Trigonal B3Al5Sb7As from first principles

This crystal was built from Ga3Al5P7As (R3m; itself made from AlP by substitution) by replacing P by Sb, then replacing Ga by B.

How was it computed?
VASP relaxed the cell in r2SCAN, with PBE PAW potentials (B, Al, As, Sb), a 520 eV cutoff, Gaussian smearing of 0.02 eV. That geometry also served for the hybrid HSE06 (VASP). A copy was also relaxed with PBEsol (VASP).

Computing times, on virtual CPUs of a shared Intel Xeon server
Method | k-points | One run
r2SCAN (VASP) | 7×7×7 | 5.3 min on 6 CPUs
PBEsol (VASP) | 7×7×7 | 3.5 min on 4 CPUs
mBEEF (VASP) | 7×7×7 | 4.7 min on 4 CPUs
HSE06 (VASP) | 4×4×4 | 18 min on 16 CPUs
One run is the wall time to compute the 16-atom cell from scratch, at fixed geometry with those k-points, plus any analysis of its bands, orbitals and charges, which differs between methods.

Spin-orbit coupling is left out of the properties listed below, though the crystal holds Sb.

What does the calculation predict?
Property | r2SCAN | HSE06 | PBEsol
Band gap (eV) | 0.00 | 0.34 | 0.00
Formation energy (eV/atom) | 0.096 | n/a | 0.205
Volume per atom (Å³) | 24.45 | n/a | 24.16

It has no band gap in r2SCAN.

What is known of its stability?
At 0 K, the machine-learned potential PET-MAD-S 1.6+D3(BJ) finds no imaginary vibration in a supercell of 64 atoms. In r2SCAN it is unstable against its elements.

Where are the atoms?
The crystal is trigonal (R3m). Its primitive cell in POSCAR format:
B3Al5Sb7As
1.0
4.0767 0 0
2.0383 -3.5305 0
-2.0383 1.1768 -27.1788
Al Sb B As
5 7 3 1
Direct
0.3741 0.3741 0.1222
0.1234 0.1234 0.3702
0.5024 0.5024 0.5071
0.8755 0.8755 0.6265
0.6247 0.6247 0.8742
0.3412 0.3412 0.0237
0.7204 0.7204 0.1612
0.0906 0.0906 0.2717
0.4698 0.4698 0.4093
0.2218 0.2218 0.6654
0.5919 0.5919 0.7758
0.9711 0.9711 0.9132
0.9992 0.9992 0.9977
0.7486 0.7486 0.2457
0.25 0.25 0.7499
0.8454 0.8454 0.5362